Relaxed structures: HfRuRhIn

In HfRuRhIn, one In atom in 8 was replaced by Al or Ga. All runs used one cell of 32 atoms, in which the atoms and the lattice relaxed.

HfRuRhIn (F-43m), relaxed in HSE06:
{"group": "F-43m", "cell": {"a": 6.406}, "sites": [["Hf", "4a", 0, 0, 0], ["In", "4b", 0, 0, 0.5], ["Rh", "4c", 0.25, 0.25, 0.25], ["Ru", "4d", 0.25, 0.25, 0.75]]}

Al substituting for In in HfRuRhIn (F-43m), 1 in 8, relaxed in r2SCAN:
{"group": "F-43m", "cell": {"a": 12.79}, "sites": [["Al", "4d", 0.25, 0.25, 0.75], ["Hf", "4a", 0, 0, 0], ["Hf", "4b", 0, 0, 0.5], ["Hf", "24g", 0.0011, 0.25, 0.75], ["In", "4c", 0.25, 0.25, 0.25], ["In", "24f", 0, 0, 0.2499], ["Rh", "16e", 0.1246, 0.1246, 0.3754], ["Rh", "16e", 0.1279, 0.1279, 0.8721], ["Ru", "16e", 0.1246, 0.1246, 0.1246], ["Ru", "16e", 0.1277, 0.1277, 0.6277]]}

Al substituting for In in HfRuRhIn (F-43m), 1 in 8, relaxed in PBEsol:
{"group": "F-43m", "cell": {"a": 12.724}, "sites": [["Al", "4d", 0.25, 0.25, 0.75], ["Hf", "4a", 0, 0, 0], ["Hf", "4b", 0, 0, 0.5], ["Hf", "24g", 0.0009, 0.25, 0.75], ["In", "4c", 0.25, 0.25, 0.25], ["In", "24f", 0, 0, 0.2499], ["Rh", "16e", 0.1246, 0.1246, 0.3754], ["Rh", "16e", 0.1279, 0.1279, 0.8721], ["Ru", "16e", 0.1246, 0.1246, 0.1246], ["Ru", "16e", 0.1277, 0.1277, 0.6277]]}

Al substituting for In in HfRuRhIn (F-43m), 1 in 8, relaxed in HSE06:
{"group": "F-43m", "cell": {"a": 12.768}, "sites": [["Al", "4d", 0.25, 0.25, 0.75], ["Hf", "4a", 0, 0, 0], ["Hf", "4b", 0, 0, 0.5], ["Hf", "24g", 0.001, 0.25, 0.75], ["In", "4c", 0.25, 0.25, 0.25], ["In", "24f", 0, 0, 0.2499], ["Rh", "16e", 0.1246, 0.1246, 0.3754], ["Rh", "16e", 0.1279, 0.1279, 0.8721], ["Ru", "16e", 0.1247, 0.1247, 0.1247], ["Ru", "16e", 0.1277, 0.1277, 0.6277]]}

Ga substituting for In in HfRuRhIn (F-43m), 1 in 8, relaxed in r2SCAN:
{"group": "F-43m", "cell": {"a": 12.79}, "sites": [["Ga", "4d", 0.25, 0.25, 0.75], ["Hf", "4a", 0, 0, 0], ["Hf", "4b", 0, 0, 0.5], ["Hf", "24g", 0.0014, 0.25, 0.75], ["In", "4c", 0.25, 0.25, 0.25], ["In", "24f", 0, 0, 0.25], ["Rh", "16e", 0.1247, 0.1247, 0.3753], ["Rh", "16e", 0.1273, 0.1273, 0.8727], ["Ru", "16e", 0.1248, 0.1248, 0.1248], ["Ru", "16e", 0.1273, 0.1273, 0.6273]]}

Ga substituting for In in HfRuRhIn (F-43m), 1 in 8, relaxed in PBEsol:
{"group": "F-43m", "cell": {"a": 12.723}, "sites": [["Ga", "4d", 0.25, 0.25, 0.75], ["Hf", "4a", 0, 0, 0], ["Hf", "4b", 0, 0, 0.5], ["Hf", "24g", 0.0012, 0.25, 0.75], ["In", "4c", 0.25, 0.25, 0.25], ["In", "24f", 0, 0, 0.25], ["Rh", "16e", 0.1247, 0.1247, 0.3753], ["Rh", "16e", 0.1273, 0.1273, 0.8727], ["Ru", "16e", 0.1248, 0.1248, 0.1248], ["Ru", "16e", 0.1273, 0.1273, 0.6273]]}

Ga substituting for In in HfRuRhIn (F-43m), 1 in 8, relaxed in HSE06:
{"group": "F-43m", "cell": {"a": 12.77}, "sites": [["Ga", "4d", 0.25, 0.25, 0.75], ["Hf", "4a", 0, 0, 0], ["Hf", "4b", 0, 0, 0.5], ["Hf", "24g", 0.0013, 0.25, 0.75], ["In", "4c", 0.25, 0.25, 0.25], ["In", "24f", 0, 0, 0.25], ["Rh", "16e", 0.1248, 0.1248, 0.3752], ["Rh", "16e", 0.1272, 0.1272, 0.8728], ["Ru", "16e", 0.1248, 0.1248, 0.1248], ["Ru", "16e", 0.1272, 0.1272, 0.6272]]}
